Computed properties of C6H12Bi2O8 (P-1)

C6H12Bi2O8 was built from C6H12N2O8 (P-1) by replacing N by Bi.

Method
The geometry is from HSE06+D3 (VASP, 520 eV cutoff) under symmetry constraints. Values from r2SCAN+D3(BJ) (our DFT code) follow a separate relaxation.

Computing times, on virtual CPUs of a shared AMD EPYC server
Method | k-points | One run
HSE06+D3 (VASP) | 3×3×2 | not given
r2SCAN+D3(BJ) (our DFT code) | 4×4×3 | 76 s on 1 CPU
MS1 (VASP) | 4×4×3 | not given
r2SCAN (VASP) | 4×4×3 | not given
DD-r2SCANH (our DFT code) | 2×2×2 | 2.1 min on 1 CPU
HSE06+BSE (VASP) | 4×4×3 | not given
One run is the wall time to compute the 28-atom cell from scratch, at fixed geometry with those k-points, plus any analysis of its bands, orbitals and charges, which differs between methods. One run of DD-r2SCANH (our DFT code) leaves out the run for its permittivity. Semilocal runs correct the energies, forces and stresses of HSE06+D3 (VASP) for a coarse k-mesh, and a single run's time leaves them out. The time of a method with +BSE in its name includes its semilocal bands and screening, but not the run whose gap it borrows.

An atom moved by 2.4 Å as the cell relaxed, so its bonds may not be those that it was built with. The cell's proportions changed by 105% as it relaxed. Spin-orbit coupling is left out of the properties listed below, though the crystal holds Bi. The formation energy's elemental references include diamond-cubic C. HSE06+D3 (VASP): In tests on layered crystals, this functional mostly had a layer's own lattice within 1%, but put the layers 2 to 3% too far apart. The HSE06+D3 k-mesh is coarse, which can put its gap about 0.05 eV off.

Structure
The crystal is triclinic, P-1 (No. 2), with a = 5.016 Å, b = 7.136 Å, c = 10.422 Å, α = 73.4°, β = 82.2°, γ = 69.6°. Its sites are H 2i (0.035, 0.642, 0.3754), 2i (0.451, 0.284, 0.1741), 2i (0.240, 0.287, 0.0733), 2i (0.204, 0.589, 0.6845), 2i (0.143, 0.250, 0.3808), 2i (0.173, 0.594, 0.0639); C 2i (0.893, 0.087, 0.3397), 2i (0.076, 0.740, 0.6262), 2i (0.094, 0.895, 0.0409); Bi 2i (0.261, 0.773, 0.4018); O 2i (0.319, 0.372, 0.1034), 2i (0.687, 0.091, 0.2866), 2i (0.040, 0.741, 0.0195), 2i (0.270, 0.883, 0.1153).

Properties
Property | HSE06+D3 | r2SCAN+D3(BJ)
Band gap (eV) | 2.97 | 1.99
Formation energy (eV/atom) | n/a | −0.558
Volume per atom (Å³) | 11.96 | 11.50

In HSE06+D3 the gap is indirect. The hybrid DD-r2SCANH in our DFT code disagrees on the band gap, giving 4.39 eV. Excitons were added by the Bethe-Salpeter equation (HSE06+BSE, in VASP), on r2SCAN bands moved rigidly to the gap of HSE06+D3. In tests, such excitons' binding energies lay 10 to 90% above those of published calculations. The ions are held still. In a polar crystal their screening weakens the real binding, at times severalfold if it is well under 1 eV. In HSE06+BSE, the lowest direct exciton's binding energy is 1.97 eV. The binding energy counts from the smallest direct gap, and that exciton is dark or weak.

Stability
At 0 K, rVV10 in our DFT code finds almost no stiffness against one strain.